Relaxed structures: In3Ga3PAs5

In In3Ga3PAs5, one In atom in 12 (site 3 of 3) was replaced by Si, Cd or Pb. All runs used one cell of 48 atoms, in which the atoms and the lattice relaxed.

Si substituting for In (site 3 of 3) in In3Ga3PAs5 (R3), 1 in 12, relaxed in PBEsol:
{"group": "R3", "cell": {"a": 14.233, "c": 20.285}, "sites": [["As", "3a", 0, 0, 0.2961], ["As", "3a", 0, 0, 0.6193], ["As", "9b", 0.0002, 0.3327, 0.1194], ["As", "9b", 0.0037, 0.8333, 0.1198], ["As", "9b", 0.1557, 0.1546, 0.4573], ["As", "9b", 0.1667, 0.8324, 0.9629], ["As", "9b", 0.1672, 0.3347, 0.6306], ["As", "9b", 0.1678, 0.1643, 0.7843], ["Ga", "9b", 0.0011, 0.3375, 0.9988], ["Ga", "9b", 0.0018, 0.8385, 0.999], ["Ga", "9b", 0.003, 0.8354, 0.3336], ["Ga", "9b", 0.1663, 0.6711, 0.3293], ["In", "3a", 0, 0, 0.1671], ["In", "3a", 0, 0, 0.8373], ["In", "9b", 0.001, 0.5021, 0.4997], ["In", "9b", 0.0022, 0.4997, 0.1685], ["In", "9b", 0.1658, 0.3355, 0.1724], ["P", "3a", 0, 0, 0.9637], ["P", "9b", 0.0021, 0.5008, 0.965], ["Si", "3a", 0, 0, 0.4987]]}

Cd substituting for In (site 3 of 3) in In3Ga3PAs5 (R3), 1 in 12, relaxed in PBEsol:
{"group": "R3", "cell": {"a": 14.196, "c": 20.461}, "sites": [["As", "3a", 0, 0, 0.298], ["As", "3a", 0, 0, 0.6293], ["As", "9b", 0, 0.4998, 0.6281], ["As", "9b", 0.0001, 0.3311, 0.4523], ["As", "9b", 0.0002, 0.8355, 0.4517], ["As", "9b", 0.001, 0.5007, 0.2978], ["As", "9b", 0.0016, 0.835, 0.1189], ["As", "9b", 0.1675, 0.1656, 0.7866], ["Cd", "3a", 0, 0, 0.5035], ["Ga", "9b", 0.0007, 0.8379, 0.999], ["Ga", "9b", 0.0008, 0.3386, 0.999], ["Ga", "9b", 0.0045, 0.8315, 0.3329], ["Ga", "9b", 0.169, 0.1637, 0.6669], ["In", "3a", 0, 0, 0.1703], ["In", "3a", 0, 0, 0.8373], ["In", "9b", 0.0027, 0.5025, 0.1697], ["In", "9b", 0.1663, 0.3336, 0.833], ["In", "9b", 0.1663, 0.8307, 0.1697], ["P", "3a", 0, 0, 0.9627], ["P", "9b", 0.1669, 0.8325, 0.2954]]}

Pb substituting for In (site 3 of 3) in In3Ga3PAs5 (R3), 1 in 12, relaxed in PBEsol:
{"group": "R3", "cell": {"a": 14.306, "c": 20.434}, "sites": [["As", "3a", 0, 0, 0.2979], ["As", "3a", 0, 0, 0.6331], ["As", "9b", 0, 0.8249, 0.4512], ["As", "9b", 0.0004, 0.3324, 0.4526], ["As", "9b", 0.0005, 0.5001, 0.6285], ["As", "9b", 0.0013, 0.8345, 0.1196], ["As", "9b", 0.1668, 0.3338, 0.6319], ["As", "9b", 0.1669, 0.1655, 0.7865], ["Ga", "9b", 0.0013, 0.3383, 0.9989], ["Ga", "9b", 0.0014, 0.8388, 0.9991], ["Ga", "9b", 0.0036, 0.8317, 0.3305], ["Ga", "9b", 0.1657, 0.6717, 0.3329], ["In", "3a", 0, 0, 0.1689], ["In", "3a", 0, 0, 0.8369], ["In", "9b", 0.0021, 0.4994, 0.8374], ["In", "9b", 0.1663, 0.3352, 0.5037], ["In", "9b", 0.1665, 0.8332, 0.8327], ["P", "3a", 0, 0, 0.9631], ["P", "9b", 0.0001, 0.4997, 0.963], ["Pb", "3a", 0, 0, 0.4983]]}
